Relaxed structures from a DFT study of interstitial Cu in ZrO2 (P42/nmc)

They can include metastable forms and reference structures, such as a clean host or a free molecule. Learned potentials proposed many of the starting structures, and made any amorphous part.

A periodic cell (CuO40Zr20, charge +2, net moment 1 μB), relaxed in DD-RSH-CAM:
61
Lattice="3.6008 7.2017 -5.2272 3.6008 7.2017 5.2272 7.2017 -3.6008 -5.2272" pbc="T T T"
O 9.79 2.642 -8.015
O 8.065 4.525 -7.548
Zr 9.885 4.504 -6.514
Zr 6.293 4.582 -6.495
O 6.24 6.471 -5.616
O 6.262 2.725 -5.501
O 9.876 2.725 -5.426
O 9.902 6.306 -5.439
O 13.509 9.895 -5.41
O 8.091 0.953 -4.966
O 4.495 4.504 -4.967
O 11.671 8.143 -4.982
O 8.04 4.524 -4.943
O 8.124 8.099 -4.836
Cu 6.255 7.992 -4.326
Zr 4.612 2.679 -3.979
Zr 11.709 6.338 -3.975
Zr 7.968 -0.786 -3.928
Zr 8.13 2.746 -3.922
Zr 11.676 9.914 -3.901
Zr 8.228 9.989 -3.913
Zr 4.323 6.187 -3.799
Zr 8.268 6.225 -3.814
O 2.736 2.585 -3.089
O 6.288 9.543 -3.146
O 6.3 6.275 -3.001
O 6.359 2.717 -2.87
O 9.927 9.869 -2.85
O 6.286 -0.953 -2.828
O 9.87 2.654 -2.819
O 9.985 6.229 -2.82
O 8.136 0.776 -2.351
O 4.613 0.9 -2.4
O 11.703 8.016 -2.354
O 8.079 11.614 -2.352
O 4.463 4.493 -2.344
O 8.135 4.531 -2.319
O 8.144 7.972 -2.268
O 4.455 7.903 -2.201
Zr 2.739 0.946 -1.696
Zr 6.358 0.886 -1.286
Zr 2.654 4.518 -1.264
Zr 6.292 4.5 -1.342
Zr 6.298 8.071 -1.275
Zr 9.911 8.118 -1.306
Zr 6.321 11.779 -1.263
Zr 9.921 4.51 -1.241
O 2.583 2.632 -0.493
O 6.245 9.927 -0.441
O 6.25 2.714 -0.256
O 6.295 6.247 -0.314
O 9.916 6.32 -0.215
O 4.418 4.497 0.265
O 8.119 4.478 0.274
O 4.515 8.102 0.322
O 8.067 8.089 0.279
O 0.759 0.885 0.488
Zr 4.435 6.32 1.291
Zr 8.11 6.266 1.284
O 6.29 6.307 2.26
O 4.452 8.012 2.89

A periodic cell (CuO40Zr20, charge +1), relaxed in DD-RSH-CAM:
61
Lattice="3.6008 7.2017 -5.2272 3.6008 7.2017 5.2272 7.2017 -3.6008 -5.2272" pbc="T T T"
O 9.875 2.701 -8.112
O 8.1 4.519 -7.572
Zr 6.318 4.509 -6.531
Zr 9.914 4.486 -6.547
O 6.301 6.323 -5.593
O 6.283 2.696 -5.507
O 9.924 2.704 -5.507
O 9.901 6.273 -5.48
O 13.521 9.87 -5.513
O 8.106 0.928 -4.965
O 4.498 4.473 -4.993
O 8.101 4.472 -4.965
O 11.663 8.117 -4.96
O 8.173 8.097 -4.864
Zr 8 -0.807 -3.911
Zr 4.534 2.693 -3.926
Zr 8.103 2.699 -3.918
Zr 4.408 6.198 -3.94
Zr 8.211 6.208 -3.91
Zr 11.713 6.333 -3.927
Cu 6.304 8.1 -3.926
Zr 11.704 9.903 -3.933
Zr 8.196 10.006 -3.942
O 6.3 6.23 -2.989
O 6.307 9.966 -2.986
O 6.276 -0.898 -2.858
O 2.705 2.659 -2.946
O 6.317 2.739 -2.891
O 9.891 2.659 -2.891
O 9.935 6.294 -2.858
O 9.932 9.898 -2.887
O 4.475 4.505 -2.372
O 8.132 11.696 -2.372
O 4.536 0.927 -2.323
O 8.072 0.882 -2.339
O 8.137 4.515 -2.34
O 4.526 8.102 -2.258
O 8.082 8.093 -2.257
O 11.708 8.079 -2.344
Zr 2.705 0.901 -1.449
Zr 6.297 4.507 -1.362
Zr 6.311 11.698 -1.361
Zr 6.299 0.893 -1.261
Zr 2.688 4.49 -1.304
Zr 9.91 4.51 -1.262
Zr 9.894 8.116 -1.32
Zr 6.305 8.104 -1.174
O 2.711 2.678 -0.365
O 6.288 2.734 -0.284
O 6.333 6.27 -0.304
O 9.909 6.329 -0.252
O 6.274 9.935 -0.303
O 4.507 4.53 0.235
O 8.143 4.487 0.266
O 4.543 8.104 0.321
O 8.063 8.1 0.322
O 0.836 0.904 0.363
Zr 4.472 6.309 1.301
Zr 8.097 6.271 1.301
O 6.301 6.339 2.281
O 4.473 8.071 2.906

A periodic cell (CuO40Zr20, net moment 1 μB), relaxed in DD-RSH-CAM:
61
Lattice="3.6008 7.2017 -5.2272 3.6008 7.2017 5.2272 7.2017 -3.6008 -5.2272" pbc="T T T"
O 9.816 2.704 -8.092
O 8.078 4.54 -7.567
Zr 9.887 4.449 -6.551
Zr 6.3 4.478 -6.538
O 6.339 6.32 -5.63
O 6.268 2.677 -5.514
O 9.923 2.679 -5.498
O 9.941 6.201 -5.476
O 13.485 9.862 -5.488
O 8.104 4.438 -4.962
O 4.485 4.464 -4.99
O 8.112 0.904 -4.945
O 8.283 8.017 -4.935
O 11.66 8.057 -4.934
Zr 4.509 2.663 -3.957
Cu 6.257 7.987 -4.02
Zr 11.628 9.871 -3.954
Zr 8.059 -0.872 -3.907
Zr 8.09 2.663 -3.875
Zr 4.326 6.167 -3.918
Zr 8.193 6.166 -3.925
Zr 11.701 6.258 -3.915
Zr 8.062 9.869 -3.922
O 6.275 6.201 -3.019
O 6.3 -0.915 -2.855
O 2.708 2.638 -2.94
O 9.895 2.7 -2.886
O 6.271 2.829 -2.933
O 9.907 6.294 -2.87
O 9.906 9.871 -2.878
O 6.252 10.241 -2.896
O 4.564 0.942 -2.367
O 4.424 4.529 -2.366
O 8.025 1.011 -2.313
O 8.118 4.513 -2.326
O 11.696 8.044 -2.323
O 4.514 8.096 -2.274
O 8.064 8.13 -2.281
O 8.153 11.801 -2.346
Zr 2.727 0.87 -1.509
Zr 6.262 4.459 -1.372
Zr 6.293 11.675 -1.351
Zr 2.665 4.474 -1.276
Zr 9.902 4.476 -1.255
Zr 9.883 8.098 -1.326
Zr 6.291 0.837 -1.233
Zr 6.286 8.058 -1.201
O 2.691 2.639 -0.35
O 6.351 2.698 -0.306
O 6.32 6.237 -0.342
O 9.886 6.312 -0.264
O 6.289 9.888 -0.29
O 4.477 4.476 0.228
O 8.14 4.475 0.284
O 4.562 8.052 0.322
O 8.074 8.073 0.286
O 0.755 0.858 0.362
Zr 4.474 6.226 1.286
Zr 8.137 6.255 1.284
O 6.321 6.399 2.23
O 4.473 8.113 2.917

A periodic cell (CuO40Zr20, charge -1), relaxed in DD-RSH-CAM:
61
Lattice="3.6008 7.2017 -5.2272 3.6008 7.2017 5.2272 7.2017 -3.6008 -5.2272" pbc="T T T"
O 9.735 2.685 -8.055
O 8.081 4.592 -7.546
Zr 9.87 4.444 -6.526
Zr 6.316 4.486 -6.529
O 6.428 6.342 -5.629
O 6.266 2.687 -5.538
O 9.943 2.679 -5.47
O 10.011 6.171 -5.486
O 13.432 9.844 -5.461
O 4.454 4.474 -4.976
O 8.121 4.453 -4.951
O 8.457 8.015 -4.953
O 8.119 0.918 -4.935
O 11.681 8.026 -4.926
Zr 4.492 2.644 -3.977
Cu 6.109 7.841 -4.015
Zr 11.559 9.863 -4.001
Zr 8.143 -0.928 -3.944
Zr 4.216 6.132 -3.875
Zr 8.129 6.208 -3.919
Zr 11.665 6.214 -3.909
Zr 7.941 9.732 -3.943
Zr 8.109 2.683 -3.84
O 2.703 2.607 -2.989
O 6.25 2.889 -2.984
O 6.219 6.073 -3.015
O 9.924 2.777 -2.877
O 9.879 6.261 -2.881
O 9.857 9.924 -2.909
O 6.275 10.417 -2.949
O 6.355 -0.877 -2.85
O 4.603 0.97 -2.365
O 8.053 1.132 -2.283
O 4.352 4.52 -2.349
O 8.099 4.501 -2.303
O 4.474 8.048 -2.261
O 11.66 8.018 -2.323
O 8.099 8.121 -2.272
O 8.18 11.946 -2.275
Zr 2.755 0.885 -1.515
Zr 6.216 4.448 -1.404
Zr 2.61 4.506 -1.263
Zr 9.889 4.471 -1.251
Zr 9.885 8.094 -1.306
Zr 6.313 11.702 -1.336
Zr 6.346 0.8 -1.241
Zr 6.281 8.026 -1.241
O 2.71 2.675 -0.401
O 6.446 2.699 -0.363
O 6.326 6.217 -0.363
O 6.321 9.874 -0.36
O 9.906 6.32 -0.263
O 4.506 4.43 0.265
O 8.193 4.492 0.325
O 4.598 8.027 0.334
O 8.093 8.062 0.277
O 0.643 0.801 0.365
Zr 4.511 6.186 1.296
Zr 8.191 6.266 1.302
O 6.356 6.463 2.213
O 4.488 8.161 2.958

A periodic cell (CuO40Zr20, net moment 1 μB), relaxed in DD-RSH-CAM:
61
Lattice="3.6008 7.2017 -5.2272 3.6008 7.2017 5.2272 7.2017 -3.6008 -5.2272" pbc="T T T"
O 9.848 2.69 -8.121
O 8.094 4.534 -7.569
Zr 9.902 4.477 -6.554
Zr 6.305 4.511 -6.544
O 6.348 6.335 -5.578
O 6.28 2.704 -5.529
O 9.937 2.712 -5.514
O 10.039 6.214 -5.512
O 13.547 9.877 -5.53
O 8.118 0.963 -4.985
O 4.507 4.476 -4.999
O 8.105 4.5 -4.967
O 8.48 8.066 -4.954
O 11.715 8.096 -4.967
Zr 8.101 9.883 -3.95
Zr 11.657 9.892 -3.968
Zr 7.994 -0.75 -3.927
Zr 4.489 2.688 -3.935
Zr 8.098 2.746 -3.905
Zr 4.362 6.186 -3.947
Zr 8.132 6.286 -3.93
Zr 11.675 6.305 -3.924
Cu 6.208 8.098 -3.838
O 6.263 6.174 -2.969
O 6.28 -0.878 -2.868
O 2.689 2.661 -2.933
O 9.898 2.681 -2.909
O 6.283 2.764 -2.926
O 9.895 6.307 -2.879
O 9.923 9.873 -2.893
O 6.242 10.073 -2.937
O 8.072 0.946 -2.37
O 4.442 4.493 -2.393
O 11.7 8.061 -2.352
O 8.127 11.732 -2.37
O 4.513 0.934 -2.343
O 8.12 4.48 -2.332
O 8.058 8.103 -2.279
O 4.534 8.067 -2.229
Zr 2.684 0.909 -1.427
Zr 6.265 4.488 -1.388
Zr 9.897 8.137 -1.355
Zr 6.291 11.682 -1.374
Zr 6.296 0.88 -1.271
Zr 2.682 4.501 -1.306
Zr 9.89 4.523 -1.255
Zr 6.287 8.073 -1.12
O 2.724 2.684 -0.351
O 6.421 2.756 -0.321
O 6.366 6.226 -0.283
O 9.931 6.364 -0.269
O 6.308 9.919 -0.29
O 4.486 4.495 0.205
O 8.231 4.507 0.297
O 8.054 8.09 0.31
O 0.812 0.917 0.393
O 4.63 8.054 0.37
Zr 4.478 6.226 1.3
Zr 8.089 6.275 1.311
O 6.296 6.331 2.3
O 4.467 8.11 2.945

A periodic cell (CuO40Zr20, charge +3), relaxed in DD-RSH-CAM:
61
Lattice="3.6008 7.2017 -5.2272 3.6008 7.2017 5.2272 7.2017 -3.6008 -5.2272" pbc="T T T"
O 9.781 2.635 -7.976
O 8.078 4.54 -7.548
Zr 6.297 4.539 -6.512
Zr 9.895 4.53 -6.484
O 6.239 6.588 -5.591
O 6.27 2.717 -5.498
O 9.861 2.744 -5.391
O 9.877 6.363 -5.421
O 13.547 9.948 -5.353
O 8.087 0.965 -4.987
O 4.534 4.519 -4.972
O 8.001 4.547 -4.951
O 11.71 8.17 -5.018
O 8.013 8.101 -4.759
O 4.467 8.075 -4.661
Cu 6.251 8.001 -4.448
Zr 4.643 2.666 -3.993
Zr 11.679 6.365 -3.997
Zr 7.962 -0.767 -3.942
Zr 8.14 2.763 -3.931
Zr 11.688 9.914 -3.883
Zr 8.25 10.015 -3.908
Zr 8.241 6.221 -3.769
Zr 4.337 6.167 -3.733
O 6.285 9.391 -3.258
O 6.295 6.246 -2.953
O 6.385 2.697 -2.858
O 6.298 -0.944 -2.816
O 9.862 2.669 -2.782
O 9.98 6.222 -2.809
O 9.936 9.911 -2.818
O 8.196 0.74 -2.385
O 4.635 0.914 -2.405
O 11.687 8.017 -2.384
O 8.058 11.595 -2.36
O 4.455 4.464 -2.341
O 8.124 4.53 -2.324
O 4.443 7.865 -2.163
O 8.158 7.944 -2.245
Zr 2.738 1.003 -1.783
Zr 6.419 0.886 -1.358
Zr 2.636 4.547 -1.26
Zr 6.273 4.492 -1.31
Zr 9.89 4.49 -1.288
Zr 6.303 8.04 -1.284
Zr 9.91 8.084 -1.293
Zr 6.345 11.821 -1.21
O 2.553 2.649 -0.557
O 6.272 9.925 -0.533
O 6.275 6.244 -0.275
O 6.196 2.668 -0.237
O 9.948 6.268 -0.195
O 4.405 4.509 0.263
O 8.07 4.463 0.264
O 4.488 8.126 0.326
O 8.097 8.066 0.284
Zr 8.1 6.247 1.291
Zr 4.431 6.343 1.297
O 6.333 9.775 2.052
O 6.286 6.298 2.292
O 4.435 8.008 2.879
